Relaxed structures: Ga2AlN3

Biaxial strain was applied to Ga2AlN3 in the (0001) plane. Positive strain is tensile. The atoms and the rest of the lattice relaxed, so that the only stress is the imposed one.

Ga2AlN3 (P3m1), +0.5% biaxial strain in the (0001) plane, relaxed in PBE (VASP):
{"group": "P3m1", "cell": {"a": 3.205, "c": 15.483}, "sites": [["Al", "1a", 0, 0, 0.4978], ["Al", "1b", "1/3", "2/3", 0.3373], ["Ga", "1a", 0, 0, 0.1717], ["Ga", "1a", 0, 0, 0.8326], ["Ga", "1b", "1/3", "2/3", 0.0022], ["Ga", "1b", "1/3", "2/3", 0.6628], ["N", "1a", 0, 0, 0.0438], ["N", "1a", 0, 0, 0.3746], ["N", "1a", 0, 0, 0.7046], ["N", "1b", "1/3", "2/3", 0.2141], ["N", "1b", "1/3", "2/3", 0.5344], ["N", "1b", "1/3", "2/3", 0.8742]]}

Ga2AlN3 (P3m1), +1% biaxial strain in the (0001) plane, relaxed in PBE (VASP):
{"group": "P3m1", "cell": {"a": 3.221, "c": 15.447}, "sites": [["Al", "1a", 0, 0, 0.4979], ["Al", "1b", "1/3", "2/3", 0.3375], ["Ga", "1a", 0, 0, 0.1719], ["Ga", "1a", 0, 0, 0.8328], ["Ga", "1b", "1/3", "2/3", 0.0024], ["Ga", "1b", "1/3", "2/3", 0.6629], ["N", "1a", 0, 0, 0.0436], ["N", "1a", 0, 0, 0.3744], ["N", "1a", 0, 0, 0.7044], ["N", "1b", "1/3", "2/3", 0.2139], ["N", "1b", "1/3", "2/3", 0.5342], ["N", "1b", "1/3", "2/3", 0.874]]}

Ga2AlN3 (P3m1), +1.5% biaxial strain in the (0001) plane, relaxed in PBE (VASP):
{"group": "P3m1", "cell": {"a": 3.236, "c": 15.41}, "sites": [["Al", "1a", 0, 0, 0.498], ["Al", "1b", "1/3", "2/3", 0.3377], ["Ga", "1a", 0, 0, 0.1722], ["Ga", "1a", 0, 0, 0.8329], ["Ga", "1b", "1/3", "2/3", 0.0026], ["Ga", "1b", "1/3", "2/3", 0.6631], ["N", "1a", 0, 0, 0.0435], ["N", "1a", 0, 0, 0.3742], ["N", "1a", 0, 0, 0.7042], ["N", "1b", "1/3", "2/3", 0.2138], ["N", "1b", "1/3", "2/3", 0.534], ["N", "1b", "1/3", "2/3", 0.8738]]}

Ga2AlN3 (P3m1), +1.5% biaxial strain in the (0001) plane, other dimensions held, relaxed in PBE (VASP):
{"group": "P3m1", "cell": {"a": 3.236, "c": 15.518}, "sites": [["Al", "1a", 0, 0, 0.4979], ["Al", "1b", "1/3", "2/3", 0.3375], ["Ga", "1a", 0, 0, 0.1719], ["Ga", "1a", 0, 0, 0.8328], ["Ga", "1b", "1/3", "2/3", 0.0024], ["Ga", "1b", "1/3", "2/3", 0.663], ["N", "1a", 0, 0, 0.0436], ["N", "1a", 0, 0, 0.3744], ["N", "1a", 0, 0, 0.7044], ["N", "1b", "1/3", "2/3", 0.2139], ["N", "1b", "1/3", "2/3", 0.5342], ["N", "1b", "1/3", "2/3", 0.874]]}
